Computed properties of Fe2GeN4 (Fd-3m)

This crystal was modelled from Fe2AlO4 (Fd-3m) by replacing Al by Ge, then replacing O by N.

PBEsol: plane-wave DFT (Quantum ESPRESSO), gave the structure

Computing times, on virtual CPUs of a shared server
Method | k-points | One run
PBEsol (Quantum ESPRESSO) | 7×7×7 | 88 s on 6 CPUs
One run is the wall time to compute the 14-atom cell from scratch, at fixed geometry with those k-points, plus any analysis of its bands, orbitals and charges, which differs between methods.

The density of states is a broadened average over interpolated bands, and can be 20% or more from the value at the Fermi level itself. Bulk Fe2GeN4 was computed with parallel spins. At its relaxed geometry under PBEsol, one antiparallel start ends about 75 meV per magnetic atom higher, and no other order was tried.

The crystal is cubic (Fd-3m). Its primitive cell in fractional coordinates:
a, b, c = 5.654, 5.654, 5.654 Å; α, β, γ = 60°, 60°, 60°
N 0.866 0.402 0.866
N 0.384 0.384 0.848
N 0.848 0.384 0.384
N 0.384 0.384 0.384
N 0.402 0.866 0.866
N 0.866 0.866 0.866
N 0.866 0.866 0.402
N 0.384 0.848 0.384
Ge 0.25 0.25 0.25
Ge 0 0 0
Fe 0.625 0.125 0.625
Fe 0.625 0.625 0.125
Fe 0.125 0.625 0.625
Fe 0.625 0.625 0.625

Property | PBEsol
Formation energy (eV/atom) | −0.070
Spin moment per atom (μB) | 0.57
Volume per atom (Å³) | 9.13
Density of states within 0.4 eV of E_F (states/eV per atom) | 0.53

It has no band gap in PBEsol, and the states at the Fermi level are mainly Fe d and N p.